EuSrAg2As2 (P-3m1)

The starting structure is that of EuAgAs (P6_3/mmc), with 1/2 of the Eu replaced by Sr in one ordered arrangement.

Structure relaxed by PBEsol in the program VASP. Also run on that structure: rSCAN (VASP). Relaxed separately: the machine-learned potential PET-OMat-S.

Computing times, on virtual CPUs of a shared server
Method | k-points | One run
PBEsol (VASP) | 10×10×5 | 2.3 min on 16 CPUs
rSCAN (VASP) | 10×10×5 | 20 min on 6 CPUs
PET-OMat-S | n/a | under 1 s on 1 CPU
One run is the wall time to compute the 6-atom cell from scratch, at fixed geometry with those k-points, plus any analysis of its bands, orbitals and charges, which differs between methods.

The density of states is a broadened average over interpolated bands, and can be 20% or more from the value at the Fermi level itself. The orbitals' densities at the program's own Fermi level add up to more than the PBEsol density of states. Two such values in three are over 10% too low, and some by half. PBEsol: Without U the 4f levels lie too near the Fermi level. rSCAN: Without U the 4f levels lie too near the Fermi level. The spins were started parallel, and another order may lie lower. A review of the runs doubts the density of states, as the average over energy may be centred away from the program's own Fermi level.

Property | PBEsol | PET-OMat-S | rSCAN
Formation energy (eV/atom) | −0.808 | −0.788 | n/a
Spin moment per atom (μB) | 1.17 | n/a | 1.17
Volume per atom (Å³) | 23.25 | 24.83 | n/a
Bulk modulus (GPa) | n/a | 50 | n/a
Density of states within 0.4 eV of E_F (states/eV per atom) | 0.76 | n/a | 0.48

It has no band gap in PBEsol.

At 0 K, PET-OMat-S finds no imaginary vibration in a supercell of 48 atoms.

The crystal is trigonal (P-3m1). Its primitive cell in fractional coordinates:
a, b, c = 4.474, 4.474, 8.048 Å; α, β, γ = 90°, 90°, 120°
As 0.6667 0.3333 0.739
As 0.3333 0.6667 0.261
Sr 0 0 0
Ag 0.3333 0.6667 0.738
Ag 0.6667 0.3333 0.262
Eu 0 0 0.5